Computed properties of GaY2BSb4 (Pm)

GaY2BSb4 was modelled from GaAl2BN4 (Pm; itself made from AlN by substitution) by replacing Al by Y, then replacing N by Sb.

We optimised the atoms and lattice with plane-wave PBEsol in VASP, keeping the symmetry. For comparison we relaxed it with the machine-learned potential PET-MAD-S 1.6.

Computing times, on virtual CPUs of a shared server
Method | k-points | One run
PBEsol (VASP) | 7×10×6 | 4.2 min on 2 CPUs
TPSS (VASP) | 7×10×6 | 4.7 min on 8 CPUs
PET-MAD-S 1.6 | n/a | under 1 s on 1 CPU
One run is the wall time to compute the 8-atom cell from scratch, at fixed geometry with those k-points, plus any analysis of its bands, orbitals and charges, which differs between methods.

An atom moved by 0.9 Å as the cell relaxed, so its bonds may not be those that it was built with. The density of states is a broadened average over interpolated bands, and can be 20% or more from the value at the Fermi level itself.

Method | Formation energy (eV/atom) | Volume per atom (Å³) | Bulk modulus (GPa) | Density of states at E_F (states/eV per atom)
PBEsol | −0.305 | 26.19 | n/a | 0.31
PET-MAD-S 1.6 | −0.421 | 27.30 | 54 | n/a

It has no band gap in PBEsol, and the states at the Fermi level are mainly Y d and Sb p.

At 0 K, PET-MAD-S 1.6 finds no imaginary vibration in a supercell of 32 atoms.

data_GaY2BSb4
_symmetry_space_group_name_H-M 'Pm'
_symmetry_Int_Tables_number 6
_cell_length_a 6.021
_cell_length_b 4.017
_cell_length_c 8.664
_cell_angle_alpha 90
_cell_angle_beta 90.98
_cell_angle_gamma 90
loop_
_atom_site_label
_atom_site_fract_x
_atom_site_fract_y
_atom_site_fract_z
B1 0.3985 0.5 0.1339
Sb1 0.102 0 0.61
Sb2 0.6214 0.5 0.9167
Sb3 0.602 0.5 0.3589
Sb4 0.1856 0 0.1269
Y1 0.6004 0 0.644
Y2 0.1193 0.5 0.8678
Ga1 0.8908 0 0.3417